Cu6InBi (P4/mmm)

This crystal was built from Au6InBi (P4/mmm) by replacing Au by Cu.

The geometry is from r2SCAN (our DFT code, 500 eV cutoff) under symmetry constraints. Values from the hybrid HSE06 (our DFT code), the machine-learned potential PET-MAD-S 1.6 and GAM (VASP) follow a separate relaxation.

Computing times, on virtual CPUs of a shared AMD EPYC server
Method | k-points | One run
r2SCAN (our DFT code) | 8×8×4 | 55 s on 1 CPU
GAM (VASP) | 8×8×4 | not given
r2SCAN+SOC (our DFT code) | 8×8×4 | 70 s on 2 CPUs
HSE06 (our DFT code) | 7×7×3 | 32 s on 4 CPUs
PET-MAD-S 1.6 | n/a | under 1 s on 1 CPU
One run is the wall time to compute the 8-atom cell from scratch, at fixed geometry with those k-points, plus any analysis of its bands, orbitals and charges, which differs between methods.

A machine-learned potential finds that this structure, once disturbed, distorts and gains at least 38 meV per atom. HSE06 tends to make a metal's bands too wide and its moments too large, so a GGA is often nearer to measurement. GAM is a nonseparable gradient functional of the Minnesota family, made for molecules, including those with transition metals. The density of states is a broadened average over interpolated bands, and can be 20% or more from the value at the Fermi level itself.

Property | Method and value
Formation energy (eV/atom) | r2SCAN gives 0.164, HSE06 gives 0.073, PET-MAD-S 1.6 gives 0.162, GAM gives 0.065
Volume per atom (Å³) | r2SCAN gives 14.74, HSE06 gives 15.24, PET-MAD-S 1.6 gives 14.83, GAM gives 15.96
Bulk modulus (GPa) | PET-MAD-S 1.6 gives 107
Density of states at E_F (states/eV per atom) | r2SCAN gives 0.28, HSE06 gives 0.24, GAM gives 0.27

It has no band gap in r2SCAN. It has none in HSE06 either.

At 0 K, PET-MAD-S 1.6 finds a vibration that is very soft or unstable. In r2SCAN it is unstable against its elements.

The crystal is tetragonal (P4/mmm). Its primitive cell in extended XYZ format, in Å:
8
Lattice="0 -3.8587 0 3.8587 0 0 0 0 7.922" pbc="T T T"
In 1.929 -1.929 0
Cu 0 0 0
Cu 0 0 3.961
Cu 0 -1.929 1.878
Cu 0 -1.929 6.044
Cu 1.929 0 1.878
Cu 1.929 0 6.044
Bi 1.929 -1.929 3.961